Relaxed structures: AsMn2SbO6

In AsMn2SbO6, every Mn atom was replaced by Fe or Ni. Each began in the structure of AsMn2SbO6, and the atoms and the lattice relaxed within its symmetry.

AsNi2SbO6 (R3m), held on the lattice of AsMn2SbO6, spin-polarized, relaxed in PBE (VASP):
{"group": "R3m", "cell": {"a": 5.592, "c": 14.619}, "sites": [["As", "3a", 0, 0, 0.9608], ["Ni", "3a", 0, 0, 0.2995], ["Ni", "3a", 0, 0, 0.7443], ["O", "9b", 0.0094, 0.5047, 0.5598], ["O", "9b", 0.0363, 0.5182, 0.0562], ["Sb", "3a", 0, 0, 0.4935]]}
